Relaxed structures: WVSTe3

In WVSTe3, the spins of the V atoms were started parallel, alternating in sign from one plane of V to the next, or absent. The atoms, the lattice and the sizes of the moments relaxed in each state.

WVSTe3 (P3m1), spins ferromagnetic, relaxed in r2SCAN+rVV10 (VASP):
{"group": "P3m1", "cell": {"a": 3.471, "c": 27.331}, "sites": [["S", "1b", "1/3", "2/3", 0.4429], ["S", "1c", "2/3", "1/3", 0.5539], ["Te", "1b", "1/3", "2/3", 0.3278], ["Te", "1b", "1/3", "2/3", 0.8043], ["Te", "1b", "1/3", "2/3", 0.934], ["Te", "1c", "2/3", "1/3", 0.0637], ["Te", "1c", "2/3", "1/3", 0.1977], ["Te", "1c", "2/3", "1/3", 0.674], ["V", "1c", "2/3", "1/3", 0.3956], ["V", "1c", "2/3", "1/3", 0.8692], ["W", "1b", "1/3", "2/3", 0.1307], ["W", "1b", "1/3", "2/3", 0.606]]}

WVSTe3 (P3m1), spins ferromagnetic, relaxed in rev-vdW-DF2 (VASP):
{"group": "P3m1", "cell": {"a": 3.453, "c": 27.022}, "sites": [["S", "1b", "1/3", "2/3", 0.4428], ["S", "1c", "2/3", "1/3", 0.5533], ["Te", "1b", "1/3", "2/3", 0.3265], ["Te", "1b", "1/3", "2/3", 0.8032], ["Te", "1b", "1/3", "2/3", 0.9353], ["Te", "1c", "2/3", "1/3", 0.0616], ["Te", "1c", "2/3", "1/3", 0.1991], ["Te", "1c", "2/3", "1/3", 0.6763], ["V", "1c", "2/3", "1/3", 0.3957], ["V", "1c", "2/3", "1/3", 0.8693], ["W", "1b", "1/3", "2/3", 0.1303], ["W", "1b", "1/3", "2/3", 0.6066]]}

WVSTe3 (P3m1), spins alternating (0001) planes, relaxed in r2SCAN+rVV10 (VASP):
{"group": "P3m1", "cell": {"a": 3.471, "c": 27.331}, "sites": [["S", "1b", "1/3", "2/3", 0.4429], ["S", "1c", "2/3", "1/3", 0.5539], ["Te", "1b", "1/3", "2/3", 0.3278], ["Te", "1b", "1/3", "2/3", 0.8043], ["Te", "1b", "1/3", "2/3", 0.934], ["Te", "1c", "2/3", "1/3", 0.0637], ["Te", "1c", "2/3", "1/3", 0.1977], ["Te", "1c", "2/3", "1/3", 0.674], ["V", "1c", "2/3", "1/3", 0.3956], ["V", "1c", "2/3", "1/3", 0.8692], ["W", "1b", "1/3", "2/3", 0.1307], ["W", "1b", "1/3", "2/3", 0.6061]]}

WVSTe3 (P3m1), spins alternating (0001) planes, relaxed in rev-vdW-DF2 (VASP):
{"group": "P3m1", "cell": {"a": 3.453, "c": 27.014}, "sites": [["S", "1b", "1/3", "2/3", 0.4429], ["S", "1c", "2/3", "1/3", 0.5533], ["Te", "1b", "1/3", "2/3", 0.3265], ["Te", "1b", "1/3", "2/3", 0.8032], ["Te", "1b", "1/3", "2/3", 0.9354], ["Te", "1c", "2/3", "1/3", 0.0616], ["Te", "1c", "2/3", "1/3", 0.1991], ["Te", "1c", "2/3", "1/3", 0.6763], ["V", "1c", "2/3", "1/3", 0.3957], ["V", "1c", "2/3", "1/3", 0.8693], ["W", "1b", "1/3", "2/3", 0.1303], ["W", "1b", "1/3", "2/3", 0.6066]]}

WVSTe3 (P3m1), no spin, relaxed in r2SCAN+rVV10 (VASP):
{"group": "P3m1", "cell": {"a": 3.463, "c": 27.199}, "sites": [["S", "1b", "1/3", "2/3", 0.4417], ["S", "1c", "2/3", "1/3", 0.5541], ["Te", "1b", "1/3", "2/3", 0.328], ["Te", "1b", "1/3", "2/3", 0.8049], ["Te", "1b", "1/3", "2/3", 0.9343], ["Te", "1c", "2/3", "1/3", 0.0624], ["Te", "1c", "2/3", "1/3", 0.1973], ["Te", "1c", "2/3", "1/3", 0.675], ["V", "1c", "2/3", "1/3", 0.3961], ["V", "1c", "2/3", "1/3", 0.8697], ["W", "1b", "1/3", "2/3", 0.1298], ["W", "1b", "1/3", "2/3", 0.6066]]}

WVSTe3 (P3m1), no spin, relaxed in rev-vdW-DF2 (VASP):
{"group": "P3m1", "cell": {"a": 3.453, "c": 26.936}, "sites": [["S", "1b", "1/3", "2/3", 0.4421], ["S", "1c", "2/3", "1/3", 0.5533], ["Te", "1b", "1/3", "2/3", 0.3263], ["Te", "1b", "1/3", "2/3", 0.8037], ["Te", "1b", "1/3", "2/3", 0.9358], ["Te", "1c", "2/3", "1/3", 0.0609], ["Te", "1c", "2/3", "1/3", 0.1989], ["Te", "1c", "2/3", "1/3", 0.6767], ["V", "1c", "2/3", "1/3", 0.3957], ["V", "1c", "2/3", "1/3", 0.87], ["W", "1b", "1/3", "2/3", 0.1298], ["W", "1b", "1/3", "2/3", 0.6067]]}
